Orthorhombic CuSn2Te3 from first principles

This crystal was derived from AgSn2Te3 (Immm) by replacing Ag by Cu.

Structure relaxed by r2SCAN in the program VASP. Relaxed separately: PBEsol (GPAW) and the machine-learned potential PET-OMat-S.

Computing times, on virtual CPUs of a shared AMD EPYC server
Method | k-points | One run
r2SCAN (VASP) | 9×9×9 | not given
PBEsol (GPAW) | 9×9×9 | 3.2 min on 8 CPUs
PET-OMat-S | n/a | under 1 s on 1 CPU
One run is the wall time to compute the 6-atom cell from scratch, at fixed geometry with those k-points, plus any analysis of its bands, orbitals and charges, which differs between methods.

A machine-learned potential finds that this structure, once disturbed, distorts and gains at least 15 meV per atom. The density of states is a broadened average over interpolated bands, and can be 20% or more from the value at the Fermi level itself.

{"space_group": "Immm (No. 71)", "abc_angstrom": [4.234, 6.169, 12.726], "angles": [90, 90, 90], "sites": [["Cu", "2a", 0, 0, 0], ["Sn", "4i", 0, 0, 0.3264], ["Te", "2d", 0, 0.5, 0], ["Te", "4j", 0.5, 0, 0.1456]]}

Property | Method and value
Formation energy (eV/atom) | r2SCAN gives −0.122, PBEsol gives −0.136, PET-OMat-S gives −0.143
Volume per atom (Å³) | r2SCAN gives 27.70, PBEsol gives 26.48, PET-OMat-S gives 28.06
Bulk modulus (GPa) | PET-OMat-S gives 49
Density of states at E_F (states/eV per atom) | r2SCAN gives 0.37, PBEsol gives 0.39

It has no band gap in r2SCAN.

At 0 K, PET-OMat-S finds it unstable, with imaginary vibration at the zone centre (down to 78i cm⁻¹).